Relaxed structures: PdNiSi2

In PdNiSi2, every Pd atom was replaced by Ru or Pt. Each began in the structure of PdNiSi2, and the atoms and the lattice relaxed within its symmetry.

PdNiSi2 (Pmc21), relaxed in PBE (VASP):
{"group": "Pmc2_1", "cell": {"a": 3.391, "b": 5.939, "c": 5.412}, "sites": [["Ni", "2b", 0.5, 0.445, 0.493], ["Pd", "2a", 0, 0.0664, 0.5025], ["Si", "2a", 0, 0.3481, 0.1801], ["Si", "2b", 0.5, 0.1941, 0.8245]]}
